Relaxed structures: Al4Se3S

In Al4Se3S, one Al atom in 16 (site 4 of 4) was replaced by Zn, Ge or Cd. All runs used one cell of 32 atoms, in which the atoms and the lattice relaxed.

Zn substituting for Al (site 4 of 4) in Al4Se3S (P3m1), 1 in 16, spin-polarized, relaxed in r2SCAN+D3(BJ):
{"group": "P3m1", "cell": {"a": 7.432, "c": 16.057}, "sites": [["Al", "1a", 0, 0, 0.3359], ["Al", "1c", "2/3", "1/3", 0.6683], ["Al", "1c", "2/3", "1/3", 0.8287], ["Al", "3d", 0.0033, 0.5016, 0.1727], ["Al", "3d", 0.1665, 0.333, 0.8287], ["Al", "3d", 0.1666, 0.3332, 0.6685], ["Al", "3d", 0.5009, 0.0018, 0.3323], ["S", "1c", "2/3", "1/3", 0.3943], ["S", "3d", 0.1664, 0.3329, 0.3931], ["Se", "1a", 0, 0, 0.5968], ["Se", "1a", 0, 0, 0.9003], ["Se", "1c", "2/3", "1/3", 0.1043], ["Se", "3d", 0.0001, 0.5001, 0.9], ["Se", "3d", 0.0002, 0.5001, 0.5968], ["Se", "3d", 0.1662, 0.3323, 0.106], ["Zn", "1a", 0, 0, 0.1773]]}

Zn substituting for Al (site 4 of 4) in Al4Se3S (P3m1), 1 in 16, spin-polarized, relaxed in PBE+D3(BJ):
{"group": "P3m1", "cell": {"a": 7.414, "c": 15.819}, "sites": [["Al", "1a", 0, 0, 0.3344], ["Al", "1c", "2/3", "1/3", 0.6678], ["Al", "1c", "2/3", "1/3", 0.8301], ["Al", "3d", 0.0033, 0.5016, 0.3331], ["Al", "3d", 0.0088, 0.5044, 0.1709], ["Al", "3d", 0.1667, 0.3334, 0.83], ["Al", "3d", 0.1668, 0.3335, 0.668], ["S", "1c", "2/3", "1/3", 0.3936], ["S", "3d", 0.1667, 0.3334, 0.3976], ["Se", "1a", 0, 0, 0.5939], ["Se", "1a", 0, 0, 0.9041], ["Se", "1c", "2/3", "1/3", 0.104], ["Se", "3d", 0, 0.5, 0.5935], ["Se", "3d", 0, 0.5, 0.9042], ["Se", "3d", 0.1651, 0.3303, 0.1003], ["Zn", "1a", 0, 0, 0.1793]]}

Ge substituting for Al (site 4 of 4) in Al4Se3S (P3m1), 1 in 16, spin-polarized, relaxed in r2SCAN+D3(BJ):
{"group": "P3m1", "cell": {"a": 7.382, "c": 16.202}, "sites": [["Al", "1a", 0, 0, 0.3398], ["Al", "1c", "2/3", "1/3", 0.6682], ["Al", "1c", "2/3", "1/3", 0.8268], ["Al", "3d", 0.1667, 0.3334, 0.8267], ["Al", "3d", 0.1669, 0.3337, 0.6682], ["Al", "3d", 0.5036, 0.0072, 0.3332], ["Al", "3d", 0.5036, 0.0073, 0.1764], ["Ge", "1a", 0, 0, 0.1826], ["S", "1c", "2/3", "1/3", 0.3975], ["S", "3d", 0.1669, 0.3337, 0.3922], ["Se", "1a", 0, 0, 0.5965], ["Se", "1a", 0, 0, 0.8986], ["Se", "1c", "2/3", "1/3", 0.0999], ["Se", "3d", 0.0002, 0.5001, 0.596], ["Se", "3d", 0.0003, 0.5001, 0.899], ["Se", "3d", 0.1662, 0.3324, 0.1051]]}

Ge substituting for Al (site 4 of 4) in Al4Se3S (P3m1), 1 in 16, spin-polarized, relaxed in PBE+D3(BJ):
{"group": "P3m1", "cell": {"a": 7.359, "c": 16.069}, "sites": [["Al", "1a", 0, 0, 0.3401], ["Al", "1c", "2/3", "1/3", 0.668], ["Al", "1c", "2/3", "1/3", 0.8273], ["Al", "3d", 0.1666, 0.3332, 0.8273], ["Al", "3d", 0.1668, 0.3336, 0.6681], ["Al", "3d", 0.504, 0.0079, 0.3336], ["Al", "3d", 0.5041, 0.0083, 0.1759], ["Ge", "1a", 0, 0, 0.1815], ["S", "1c", "2/3", "1/3", 0.4004], ["S", "3d", 0.1671, 0.3343, 0.3945], ["Se", "1a", 0, 0, 0.5938], ["Se", "1a", 0, 0, 0.9019], ["Se", "1c", "2/3", "1/3", 0.0963], ["Se", "3d", 0.0003, 0.5002, 0.5934], ["Se", "3d", 0.0003, 0.5002, 0.9021], ["Se", "3d", 0.1669, 0.3339, 0.1021]]}

Cd substituting for Al (site 4 of 4) in Al4Se3S (P3m1), 1 in 16, spin-polarized, relaxed in r2SCAN+D3(BJ):
{"group": "P3m1", "cell": {"a": 7.455, "c": 16.14}, "sites": [["Al", "1a", 0, 0, 0.3511], ["Al", "1c", "2/3", "1/3", 0.6682], ["Al", "1c", "2/3", "1/3", 0.8277], ["Al", "3d", 0.0008, 0.5004, 0.3307], ["Al", "3d", 0.0096, 0.5048, 0.1709], ["Al", "3d", 0.1667, 0.3335, 0.8278], ["Al", "3d", 0.1671, 0.3342, 0.6684], ["Cd", "1a", 0, 0, 0.1875], ["S", "1c", "2/3", "1/3", 0.3902], ["S", "3d", 0.1694, 0.3388, 0.3965], ["Se", "1a", 0, 0, 0.5978], ["Se", "1a", 0, 0, 0.8982], ["Se", "1c", "2/3", "1/3", 0.1079], ["Se", "3d", 0.1701, 0.3403, 0.1009], ["Se", "3d", 0.5, 0.0001, 0.5971], ["Se", "3d", 0.5001, 0.0002, 0.8983]]}

Cd substituting for Al (site 4 of 4) in Al4Se3S (P3m1), 1 in 16, spin-polarized, relaxed in PBE+D3(BJ):
{"group": "P3m1", "cell": {"a": 7.433, "c": 15.899}, "sites": [["Al", "1a", 0, 0, 0.3485], ["Al", "1c", "2/3", "1/3", 0.6678], ["Al", "1c", "2/3", "1/3", 0.8292], ["Al", "3d", 0.006, 0.503, 0.3316], ["Al", "3d", 0.0148, 0.5074, 0.1691], ["Al", "3d", 0.1668, 0.3336, 0.8292], ["Al", "3d", 0.1672, 0.3343, 0.668], ["Cd", "1a", 0, 0, 0.188], ["S", "1c", "2/3", "1/3", 0.3897], ["S", "3d", 0.1698, 0.3396, 0.4011], ["Se", "1a", 0, 0, 0.5949], ["Se", "1a", 0, 0, 0.9023], ["Se", "1c", "2/3", "1/3", 0.1075], ["Se", "3d", 0.169, 0.338, 0.0951], ["Se", "3d", 0.5001, 0.0002, 0.594], ["Se", "3d", 0.5001, 0.0003, 0.9027]]}
